Relaxed structures: RuRh

The amount of Pt in RuRh was varied, by putting it in place of one Rh atom (next to 12 Rh) in cells of 32 and 8 atoms. In each cell the atoms and the lattice relaxed.

RuRh (P-3m1), relaxed in r2SCAN (VASP):
{"group": "P-3m1", "cell": {"a": 2.708, "c": 17.232}, "sites": [["Rh", "2d", "1/3", "2/3", 0.0631], ["Rh", "2d", "1/3", "2/3", 0.8089], ["Ru", "2d", "1/3", "2/3", 0.3156], ["Ru", "2d", "1/3", "2/3", 0.5623]]}

RuRh (P-3m1), relaxed in PBEsol (VASP):
{"group": "P-3m1", "cell": {"a": 2.691, "c": 17.134}, "sites": [["Rh", "2d", "1/3", "2/3", 0.063], ["Rh", "2d", "1/3", "2/3", 0.8092], ["Ru", "2d", "1/3", "2/3", 0.3153], ["Ru", "2d", "1/3", "2/3", 0.5623]]}

RuRh (P-3m1), relaxed in AM05 (Quantum ESPRESSO):
{"group": "P-3m1", "cell": {"a": 2.687, "c": 17.116}, "sites": [["Rh", "2d", "1/3", "2/3", 0.0631], ["Rh", "2d", "1/3", "2/3", 0.8089], ["Ru", "2d", "1/3", "2/3", 0.3156], ["Ru", "2d", "1/3", "2/3", 0.5622]]}

Pt substituting for Rh (next to 12 Rh) in RuRh (P-3m1), 6.25% Pt, relaxed in r2SCAN (VASP):
{"group": "P3m1", "cell": {"a": 5.416, "c": 17.29}, "sites": [["Pt", "1a", 0, 0, 0.3135], ["Rh", "1a", 0, 0, 0.0582], ["Rh", "1c", "2/3", "1/3", 0.1861], ["Rh", "1c", "2/3", "1/3", 0.4419], ["Rh", "3d", 0.1671, 0.3342, 0.4427], ["Rh", "3d", 0.1673, 0.3346, 0.1851], ["Rh", "3d", 0.5, 0.0001, 0.0581], ["Rh", "3d", 0.5001, 0.0001, 0.3132], ["Ru", "1a", 0, 0, 0.5661], ["Ru", "1a", 0, 0, 0.8122], ["Ru", "1c", "2/3", "1/3", 0.688], ["Ru", "1c", "2/3", "1/3", 0.9344], ["Ru", "3d", 0.1665, 0.333, 0.9343], ["Ru", "3d", 0.1666, 0.3333, 0.6881], ["Ru", "3d", 0.5001, 0.0001, 0.8123], ["Ru", "3d", 0.5002, 0.0005, 0.566]]}

Pt substituting for Rh (next to 12 Rh) in RuRh (P-3m1), 6.25% Pt, relaxed in PBEsol (VASP):
{"group": "P3m1", "cell": {"a": 5.382, "c": 17.184}, "sites": [["Pt", "1a", 0, 0, 0.3134], ["Rh", "1a", 0, 0, 0.0586], ["Rh", "1c", "2/3", "1/3", 0.1862], ["Rh", "1c", "2/3", "1/3", 0.4416], ["Rh", "3d", 0.1671, 0.3342, 0.4423], ["Rh", "3d", 0.1673, 0.3346, 0.1853], ["Rh", "3d", 0.5001, 0.0001, 0.0584], ["Rh", "3d", 0.5001, 0.0002, 0.3131], ["Ru", "1a", 0, 0, 0.5658], ["Ru", "1a", 0, 0, 0.8123], ["Ru", "1c", "2/3", "1/3", 0.6879], ["Ru", "1c", "2/3", "1/3", 0.9346], ["Ru", "3d", 0.1665, 0.333, 0.9345], ["Ru", "3d", 0.1666, 0.3333, 0.688], ["Ru", "3d", 0.5, 0.0001, 0.8124], ["Ru", "3d", 0.5002, 0.0004, 0.5658]]}

Pt substituting for Rh (next to 12 Rh) in RuRh (P-3m1), 25% Pt, relaxed in r2SCAN (VASP):
8
Lattice="2.7128 0 0 -1.3564 2.3493 0 0 0 17.4359" pbc="T T T"
Rh 0 1.566 0.974
Rh 1.356 0.783 3.161
Pt 0 1.566 5.465
Rh 1.356 0.783 7.787
Ru 0 1.566 9.913
Ru 1.356 0.783 12.017
Ru 0 1.566 14.162
Ru 1.356 0.783 16.265

Pt substituting for Rh (next to 12 Rh) in RuRh (P-3m1), 25% Pt, relaxed in PBEsol (VASP):
8
Lattice="2.6961 0 0 -1.3481 2.3349 0 0 0 17.3192" pbc="T T T"
Rh 0 1.557 0.977
Rh 1.348 0.778 3.148
Pt 0 1.557 5.427
Rh 1.348 0.778 7.723
Ru 0 1.557 9.838
Ru 1.348 0.778 11.934
Ru 0 1.557 14.068
Ru 1.348 0.778 16.163

Pt substituting for Rh (next to 12 Rh) in RuRh (P-3m1), 25% Pt, relaxed in AM05 (Quantum ESPRESSO):
8
Lattice="2.6916 0 0 -1.3458 2.331 0 0 0 17.2961" pbc="T T T"
Rh 0 1.554 0.972
Rh 1.346 0.777 3.145
Pt 0 1.554 5.421
Rh 1.346 0.777 7.714
Ru 0 1.554 9.828
Ru 1.346 0.777 11.918
Ru 0 1.554 14.048
Ru 1.346 0.777 16.138
